Relaxed structures: Ho2CN2O2

In Ho2CN2O2, one Ho atom in 8 was replaced by Ca, Ti or Lu. All runs used one cell of 28 atoms, in which the atoms and the lattice relaxed.

Lu substituting for Ho in Ho2CN2O2 (P-3m1), 1 in 8, spin-polarized, relaxed in r2SCAN:
{"group": "P3m1", "cell": {"a": 7.382, "c": 8.138}, "sites": [["C", "1b", "1/3", "2/3", 0.0002], ["C", "3d", 0.33, 0.165, 0.0005], ["Ho", "1c", "2/3", "1/3", 0.6781], ["Ho", "3d", 0.0003, 0.5001, 0.3211], ["Ho", "3d", 0.1665, 0.333, 0.678], ["Lu", "1a", 0, 0, 0.3266], ["N", "1b", "1/3", "2/3", 0.151], ["N", "1b", "1/3", "2/3", 0.8495], ["N", "3d", 0.327, 0.1635, 0.1512], ["N", "3d", 0.3333, 0.1666, 0.8496], ["O", "1a", 0, 0, 0.602], ["O", "1c", "2/3", "1/3", 0.3958], ["O", "3d", 0.0002, 0.5001, 0.6016], ["O", "3d", 0.1649, 0.3298, 0.3969]]}
